Computed properties of HgV2O6 (C2/m)

HgV2O6 was derived from MgV2O6 (P-1) by replacing Mg by Hg.

How was it computed?
Structure relaxed by r2SCAN in our DFT code. Relaxed separately: the hybrid HSE06 (our DFT code) and PBEsol (our DFT code).

Computing times, on virtual CPUs of a shared AMD EPYC server
Method | k-points | One run
r2SCAN (our DFT code) | 7×7×7 | 93 s on 1 CPU
r2SCAN (GPAW) | 7×7×7 | not given
PBEsol (our DFT code) | 7×7×7 | 61 s on 1 CPU
r2SCAN+rVV10 (our DFT code) | 7×7×7 | 47 s on 1 CPU
MVS (VASP) | 7×7×7 | not given
MS2 (VASP) | 7×7×7 | not given
HSE06 (our DFT code) | 5×5×5 | 90 s on 2 CPUs
RS-DDH (VASP) | 4×4×4 | not given
PBEsol+DMFT (w2dynamics) | 10×10×6 | not given
One run is the wall time to compute the 9-atom cell from scratch, at fixed geometry with those k-points, plus any analysis of its bands, orbitals and charges, which differs between methods. One run of RS-DDH (VASP) leaves out the run for its permittivity. Semilocal runs correct the energies, forces and stresses of HSE06 (our DFT code) for a coarse k-mesh, and a single run's time leaves them out. DMFT's k-points and times are for primitive cells, which can have fewer atoms, and one run covers its bands and all the iterations of its loop.

Spin-orbit coupling is left out of the properties listed below, though the crystal holds Hg. The HSE06 k-mesh is coarse, which can put its gap about 0.05 eV off.

Where are the atoms?
The crystal is monoclinic (C2/m). Its primitive cell in fractional coordinates:
a, b, c = 3.616, 5.247, 7.82 Å; α, β, γ = 59.6°, 76.63°, 69.84°
O 0.0451 0.6296 0.2802
O 0.9549 0.3704 0.7198
O 0.2913 0.8381 0.5793
O 0.7087 0.1619 0.4207
O 0.3194 0.2254 0.1358
O 0.6806 0.7746 0.8642
Hg 0 0 0
V 0.2045 0.2504 0.3407
V 0.7955 0.7496 0.6593

What is known of its stability?
At 0 K, r2SCAN finds no imaginary vibration at the zone centre.

What does the calculation predict?
Property | Method and value
Band gap (eV) | r2SCAN gives 2.72, HSE06 gives 4.23, PBEsol gives 2.50
Formation energy (eV/atom) | r2SCAN gives −2.054, HSE06 gives −1.951, PBEsol gives −1.931
Volume per atom (Å³) | r2SCAN gives 13.32, HSE06 gives 15.01, PBEsol gives 14.06
Bulk modulus (GPa) | PBEsol gives 30
Harmonic-mean hole mass (m_e) | r2SCAN gives 2.25
Shear modulus (GPa) | PBEsol gives 22

In r2SCAN the gap is indirect; the valence edge is mainly O p; the conduction edge is mainly V d. r2SCAN+rVV10 in our DFT code disagrees on the volume per atom, giving 12.02 Å³. r2SCAN in the program VASP has no result, as its relaxation didn't settle in 14 steps. Dynamical mean-field theory (PBEsol+DMFT in w2dynamics; U = 5.8 eV and J = 0.64 eV on V d; a static U of 8 eV on O p) describes the paramagnet at 600 K. Such results depend on U and J, and a gap is typically 0.6 eV off. The paramagnet is an insulator, whose states are 9% V d just below the gap and 78% just above. It has a gap of about 2.4 eV and no large unscreened d moment.